Relaxed structures: TiSiC2

In TiSiC2, every Ti atom was replaced by Zr, Nb, Hf or W. Each began in the structure of TiSiC2, and the atoms and the lattice relaxed within its symmetry.

TiSiC2 (P63mc), relaxed in SCAN (VASP):
{"group": "P6_3mc", "cell": {"a": 3.225, "c": 10.35}, "sites": [["C", "2a", 0, 0, 0.0111], ["C", "2b", "1/3", "2/3", 0.7432], ["Si", "2b", "1/3", "2/3", 0.5625], ["Ti", "2a", 0, 0, 0.3071]]}

ZrSiC2 (P63mc), relaxed in r2SCAN (VASP):
{"group": "P6_3mc", "cell": {"a": 3.374, "c": 10.865}, "sites": [["C", "2a", 0, 0, 0.0169], ["C", "2b", "1/3", "2/3", 0.7352], ["Si", "2b", "1/3", "2/3", 0.5649], ["Zr", "2a", 0, 0, 0.3071]]}

ZrSiC2 (P63mc), relaxed in SCAN (VASP):
{"group": "P6_3mc", "cell": {"a": 3.37, "c": 10.853}, "sites": [["C", "2a", 0, 0, 0.0167], ["C", "2b", "1/3", "2/3", 0.7352], ["Si", "2b", "1/3", "2/3", 0.565], ["Zr", "2a", 0, 0, 0.3071]]}

NbSiC2 (P63mc), relaxed in r2SCAN (VASP):
{"group": "P6_3mc", "cell": {"a": 3.219, "c": 10.981}, "sites": [["C", "2a", 0, 0, 0.0143], ["C", "2b", "1/3", "2/3", 0.7366], ["Nb", "2a", 0, 0, 0.3137], ["Si", "2b", "1/3", "2/3", 0.5594]]}

NbSiC2 (P63mc), relaxed in SCAN (VASP):
{"group": "P6_3mc", "cell": {"a": 3.223, "c": 11.031}, "sites": [["C", "2a", 0, 0, 0.0151], ["C", "2b", "1/3", "2/3", 0.7355], ["Nb", "2a", 0, 0, 0.3144], ["Si", "2b", "1/3", "2/3", 0.559]]}

HfSiC2 (P63mc), relaxed in SCAN (VASP):
{"group": "P6_3mc", "cell": {"a": 3.344, "c": 10.713}, "sites": [["C", "2a", 0, 0, 0.0146], ["C", "2b", "1/3", "2/3", 0.7372], ["Hf", "2a", 0, 0, 0.3073], ["Si", "2b", "1/3", "2/3", 0.5649]]}

WSiC2 (P63mc), relaxed in SCAN (VASP):
{"group": "P6_3mc", "cell": {"a": 3.086, "c": 11.194}, "sites": [["C", "2a", 0, 0, 0.0098], ["C", "2b", "1/3", "2/3", 0.7341], ["Si", "2b", "1/3", "2/3", 0.5591], ["W", "2a", 0, 0, 0.3211]]}

WSiC2 (P63mc), held on the lattice of TiSiC2, relaxed in r2SCAN (VASP):
{"group": "P6_3mc", "cell": {"a": 3.228, "c": 10.369}, "sites": [["C", "2a", 0, 0, 0.0137], ["C", "2b", "1/3", "2/3", 0.7384], ["Si", "2b", "1/3", "2/3", 0.557], ["W", "2a", 0, 0, 0.3149]]}

WSiC2 (P63mc), held on the lattice of TiSiC2, relaxed in PBEsol (VASP):
{"group": "P6_3mc", "cell": {"a": 3.221, "c": 10.29}, "sites": [["C", "2a", 0, 0, 0.0139], ["C", "2b", "1/3", "2/3", 0.7387], ["Si", "2b", "1/3", "2/3", 0.5563], ["W", "2a", 0, 0, 0.315]]}

WSiC2 (P63mc), held on the lattice of TiSiC2, relaxed in SCAN (VASP):
{"group": "P6_3mc", "cell": {"a": 3.227, "c": 10.349}, "sites": [["C", "2a", 0, 0, 0.0139], ["C", "2b", "1/3", "2/3", 0.7386], ["Si", "2b", "1/3", "2/3", 0.5561], ["W", "2a", 0, 0, 0.3154]]}
